Relaxed structures: CoNiSi4

In CoNiSi4, one Co atom in 4 was replaced by Al, Fe or Pd. All runs used one cell of 24 atoms, in which the atoms and the lattice relaxed.

Fe substituting for Co in CoNiSi4 (Pmmn), 1 in 4, relaxed in r2SCAN (VASP):
{"group": "Fmm2", "cell": {"a": 7.546, "b": 10.683, "c": 15.071}, "sites": [["Co", "4a", 0, 0, 0.0634], ["Co", "8b", 0.25, 0.25, 0.4357], ["Fe", "4a", 0, 0, 0.5638], ["Ni", "4a", 0, 0, 0.3105], ["Ni", "4a", 0, 0, 0.8131], ["Ni", "8b", 0.25, 0.25, 0.1889], ["Si", "8c", 0, 0.1241, 0.6859], ["Si", "8c", 0, 0.1252, 0.4398], ["Si", "8c", 0, 0.1255, 0.185], ["Si", "8c", 0, 0.1266, 0.9402], ["Si", "16e", 0.2487, 0.1241, 0.5604], ["Si", "16e", 0.25, 0.1246, 0.8142]]}

Fe substituting for Co in CoNiSi4 (Pmmn), 1 in 4, relaxed in PBEsol (VASP):
{"group": "Fmm2", "cell": {"a": 7.553, "b": 10.687, "c": 15.069}, "sites": [["Co", "4a", 0, 0, 0.0634], ["Co", "8b", 0.25, 0.25, 0.4357], ["Fe", "4a", 0, 0, 0.5638], ["Ni", "4a", 0, 0, 0.3106], ["Ni", "4a", 0, 0, 0.8132], ["Ni", "8b", 0.25, 0.25, 0.1889], ["Si", "8c", 0, 0.1243, 0.686], ["Si", "8c", 0, 0.1252, 0.4397], ["Si", "8c", 0, 0.1256, 0.185], ["Si", "8c", 0, 0.1266, 0.9402], ["Si", "16e", 0.2487, 0.1241, 0.5604], ["Si", "16e", 0.25, 0.1245, 0.8141]]}

Pd substituting for Co in CoNiSi4 (Pmmn), 1 in 4, relaxed in r2SCAN (VASP):
{"group": "Fmm2", "cell": {"a": 7.616, "b": 10.725, "c": 15.292}, "sites": [["Co", "4a", 0, 0, 0.9364], ["Co", "8b", 0.25, 0.25, 0.0651], ["Ni", "4a", 0, 0, 0.1856], ["Ni", "4a", 0, 0, 0.6901], ["Ni", "8b", 0.25, 0.25, 0.3109], ["Pd", "4a", 0, 0, 0.4354], ["Si", "8c", 0, 0.1236, 0.814], ["Si", "8c", 0, 0.1247, 0.0611], ["Si", "8c", 0, 0.1297, 0.3059], ["Si", "8c", 0, 0.1301, 0.5676], ["Si", "16e", 0.2378, 0.1307, 0.9398], ["Si", "16e", 0.2499, 0.1247, 0.186]]}

Pd substituting for Co in CoNiSi4 (Pmmn), 1 in 4, relaxed in PBEsol (VASP):
{"group": "Fmm2", "cell": {"a": 7.623, "b": 10.731, "c": 15.298}, "sites": [["Co", "4a", 0, 0, 0.9365], ["Co", "8b", 0.25, 0.25, 0.065], ["Ni", "4a", 0, 0, 0.1856], ["Ni", "4a", 0, 0, 0.69], ["Ni", "8b", 0.25, 0.25, 0.311], ["Pd", "4a", 0, 0, 0.4355], ["Si", "8c", 0, 0.1235, 0.8139], ["Si", "8c", 0, 0.1247, 0.0611], ["Si", "8c", 0, 0.1296, 0.3062], ["Si", "8c", 0, 0.1301, 0.5673], ["Si", "16e", 0.2381, 0.1304, 0.9398], ["Si", "16e", 0.2499, 0.1248, 0.186]]}
